Triclinic Co2AsPO8 from first principles

Co2AsPO8 was built from CoAsO4 (C2/m) by replacing 50% of the As by P in an ordered pattern.

Method
The geometry is from r2SCAN+D3(BJ) (500 eV cutoff) under symmetry constraints. Values from the hybrid HSE06+D3(BJ) and rVV10 follow a separate relaxation.

Computing times, on virtual CPUs of a shared Intel Xeon server
Method | k-points | One run
r2SCAN+D3(BJ) | 6×6×5 | 3.7 min on 1 CPU
rVV10 | 6×6×5 | 3.4 min on 1 CPU
r2SCAN+rVV10 | 6×6×5 | 2.6 min on 1 CPU
PBEsol0 | 3×3×3 | 1.8 min on 1 CPU
HSE06+D3(BJ) | 3×3×3 | 2.3 min on 1 CPU
One run is the wall time to compute the 12-atom cell from scratch, at fixed geometry with those k-points, plus any analysis of its bands, orbitals and charges, which differs between methods. Semilocal runs correct the energies, forces and stresses of HSE06+D3(BJ) for a coarse k-mesh, and a single run's time leaves them out.

The properties listed below are for a state with no moment on Co. The formation energy's elemental references include orthorhombic P. HSE06+D3(BJ): In tests on layered crystals, this functional made a layer's own lattice about 1% too small, and put the layers about 3% too close. The HSE06+D3(BJ) k-mesh is coarse, which can put its gap about 0.05 eV off.

Structure
data_Co2AsPO8
_symmetry_space_group_name_H-M 'P-1'
_symmetry_Int_Tables_number 2
_cell_length_a 5.256
_cell_length_b 5.306
_cell_length_c 5.503
_cell_angle_alpha 105.37
_cell_angle_beta 104.75
_cell_angle_gamma 117.21
loop_
_atom_site_label
_atom_site_fract_x
_atom_site_fract_y
_atom_site_fract_z
O1 0.2662 0.0533 0.8116
O2 0.2045 0.4161 0.6588
O3 0.2357 0.4404 0.1608
O4 0.2494 0.0518 0.35
Co1 0 0 0
Co2 0.5 0.5 0.5
P1 0 0 0.5
As1 0.5 0.5 0

Properties
Band gap (eV): r2SCAN+D3(BJ) gives 1.96, HSE06+D3(BJ) gives 4.30, rVV10 gives 1.12
Formation energy (eV/atom): r2SCAN+D3(BJ) gives −1.474, HSE06+D3(BJ) gives −1.458, rVV10 gives −1.353
Volume per atom (Å³): r2SCAN+D3(BJ) gives 9.86, HSE06+D3(BJ) gives 9.65, rVV10 gives 10.22
Bulk modulus (GPa): HSE06+D3(BJ) gives 98, rVV10 gives 84

In r2SCAN+D3(BJ) the gap is indirect; the valence edge is mainly Co d and O p; the conduction edge is mainly Co d.

Stability
At 0 K, r2SCAN+D3(BJ) finds no imaginary vibration at the zone centre. Its r2SCAN+D3(BJ) energy of mixing from CoAsO4 and CoPO4 in the C2/m structure is +6 meV/atom.